Zr6C2PN (R3)

This crystal was modelled from Zr3CN (R3c; itself made from Zr3N2 by substitution) by replacing 50% of the N by P in an ordered pattern.

The geometry is from PBE (VASP, 520 eV cutoff) under symmetry constraints. Values from the machine-learned potential PET-OMAD-S follow a separate relaxation.

Computing times, on virtual CPUs of a shared server
Method | k-points | One run
PBE (VASP) | 7×7×7 | 3.6 min on 2 CPUs
rSCAN (VASP) | 7×7×7 | 3.5 min on 6 CPUs
PET-OMAD-S | n/a | under 1 s on 1 CPU
One run is the wall time to compute the 10-atom cell from scratch, at fixed geometry with those k-points, plus any analysis of its bands, orbitals and charges, which differs between methods.

The density of states is a broadened average over interpolated bands, and can be 20% or more from the value at the Fermi level itself. The formation energy's elemental references include diamond-cubic C and orthorhombic P. The k-mesh alone can make changes of about 3% in the density of states, so its trend here is hardly resolved.

The crystal is trigonal (R3). Its primitive cell in JSON:
{"lattice_angstrom": [[-2.95, 5.4392, 1.7032], [2.95, 5.4392, 1.7032], [0.0, 5.4392, -3.4064]], "species": ["C", "C", "P", "N", "Zr", "Zr", "Zr", "Zr", "Zr", "Zr"], "fractional": [[0.3367, 0.3367, 0.3367], [0.8414, 0.8414, 0.8414], [0.1575, 0.1575, 0.1575], [0.6606, 0.6606, 0.6606], [0.7191, 0.453, 0.0691], [0.0691, 0.7191, 0.453], [0.453, 0.0691, 0.7191], [0.594, 0.9175, 0.2511], [0.9175, 0.2511, 0.594], [0.2511, 0.594, 0.9175]]}

Formation energy (eV/atom): PBE gives −0.934, PET-OMAD-S gives −1.037
Volume per atom (Å³): PBE gives 16.40, PET-OMAD-S gives 15.93
Bulk modulus (GPa): PET-OMAD-S gives 156
Density of states within 0.4 eV of E_F (states/eV per atom): PBE gives 0.62

It has no band gap in PBE, and the states at the Fermi level are mainly Zr d.

At 0 K, PET-OMAD-S finds no imaginary vibration in a supercell of 80 atoms. Its PBE energy of mixing from Zr3CN and Zr3CP in the R3c structure is +14 meV/atom.